Crystal record: Cs2LiGdCl6 (Fm-3m)

The starting structure is Materials Project mp-1112624.

VASP relaxed the atoms and the lattice in PBE+U, with PBE PAW potentials (Li_sv, Cl, Cs_sv, Gd), a 520 eV cutoff, Gaussian smearing of 0.05 eV, U = 6 eV on Gd f and 4×4×4 k-points along the computed cell's own vectors. The spins are collinear and spin–orbit coupling is left out, so no moment has an orbital part. An atom's moment is the part within a sphere round it, so the atoms' moments needn't add up to the cell's. In a test, a search of spin orders like the one below ended with antiparallel spins for three in four known antiferromagnets, and with parallel ones for seven in eight ferromagnets.

Computing times, on virtual CPUs of a shared Intel Xeon server
Method | k-points | Work | Runs | Total CPU time
PBE+U (VASP) | 4×4×4 | 1 cell of 10 atoms, relaxed | 6 | 4.3 h
A total includes any relaxation, mostly from another method's geometry, and further runs for band edges, spin states, other properties or references, whose cells and meshes can differ.

The PBE+U formation energy is against the pure elements, each relaxed by the same method. It includes the fitted corrections of Wang et al. (2021) that the Materials Project uses: −0.614 eV for each Cl. In a test on known compounds, such values lay typically 0.05 eV per atom from measured enthalpies, and over 0.18 in one case of ten. It doesn't show whether the crystal is stable against other compounds.

Property | Method and value
Net spin moment of the 10-atom cell | PBE+U gives 7.00 μB
Formation energy | PBE+U gives −2.518 eV/atom
Volume | PBE+U gives 30.43 Å³ per atom

In PBE+U the state given has parallel spins, and a gap at the computed k-points. Its spins started with sizes of 7 μB on Gd. The crystal was first relaxed from a start with parallel spins, and two other patterns of signs were then tried at that geometry. The first state is the one given. The nearest other had antiparallel spins that cancel, and lay within 1 meV per atom of Gd of it, above or below. So small a difference leaves the true order open. The relaxation kept the symmetry of the atoms and their starting spins. Any distortions of under 0.02 Å were then averaged out.

The crystal is cubic (Fm-3m). Its 10-atom cell in JSON:
{"lattice_angstrom": [[0.0, 5.3386, 5.3386], [5.3386, 0.0, 5.3386], [5.3386, 5.3386, 0.0]], "species": ["Li", "Cl", "Cl", "Cl", "Cl", "Cl", "Cl", "Cs", "Cs", "Gd"], "fractional": [[0.5, 0.5, 0.5], [0.7487, 0.2513, 0.2513], [0.2513, 0.2513, 0.7487], [0.2513, 0.7487, 0.7487], [0.2513, 0.7487, 0.2513], [0.7487, 0.2513, 0.7487], [0.7487, 0.7487, 0.2513], [0.75, 0.75, 0.75], [0.25, 0.25, 0.25], [0.0, 0.0, 0.0]]}

Spin moments in μB, in the same order of atoms:
PBE+U: 0.00 −0.01 −0.01 −0.01 −0.01 −0.01 −0.01 0.00 0.00 6.85